Crystal record: SrMoF6 (P312)

The starting structure is a calculated one from the Alexandria database (agm005729450).

Method
HSE06: hybrid DFT (our DFT code), gave the structure
r2SCAN: meta-GGA DFT (our DFT code), relaxed for itself
PBEsol+SOC: plane-wave DFT (VASP), at the HSE06 geometry

Computing times, on virtual CPUs of a shared AMD EPYC server
Method | k-points | One run
HSE06 (our DFT code) | 3×3×3 | 70 s on 1 CPU
r2SCAN (our DFT code) | 6×6×5 | 83 s on 1 CPU
PBEsol+SOC (VASP) | 6×6×5 | not given
mBJ (VASP) | 6×6×5 | not given
HLE17 (VASP) | 6×6×5 | not given
N12-SX (VASP) | 3×3×3 | not given
One run is the wall time to compute the 8-atom cell from scratch, at fixed geometry with those k-points, plus any analysis of its bands, orbitals and charges, which differs between methods. Semilocal runs correct the energies, forces and stresses of HSE06 (our DFT code) for a coarse k-mesh, and a single run's time leaves them out.

The HSE06 k-mesh is coarse, which can put its gap about 0.05 eV off. Bulk SrMoF6 was computed with parallel spins. At its relaxed geometry under PBEsol, the lower of two antiparallel starts ends within 15 meV per magnetic atom, so the true order is left open.

Structure
data_SrMoF6
_symmetry_space_group_name_H-M 'P312'
_symmetry_Int_Tables_number 149
_cell_length_a 5.468
_cell_length_b 5.468
_cell_length_c 5.329
_cell_angle_alpha 90
_cell_angle_beta 90
_cell_angle_gamma 120
loop_
_atom_site_label
_atom_site_fract_x
_atom_site_fract_y
_atom_site_fract_z
F1 0.0539 0.3786 0.2774
Sr1 0 0 0
Mo1 0.3333 0.6667 0.5

Sr has 6 F at 2.44 Å; Mo has 6 F at 1.95 Å.

Properties
Method | Band gap (eV) | Formation energy (eV/atom) | Spin moment per atom (μB) | Volume per atom (Å³)
HSE06 | 2.28 | −3.192 | 0.25 | 17.25
r2SCAN | 0.58 | −3.276 | 0.25 | 16.85
PBEsol+SOC | 0.00 | n/a | 0.25 | n/a

PBEsol+DMFT in the program w2dynamics has no result, as its self-consistent loop didn't settle.

Stability
At 0 K, HSE06 finds no imaginary vibration at the zone centre, though PBEsol in our DFT code finds it unstable, with imaginary vibration at the zone centre (down to 41i cm⁻¹).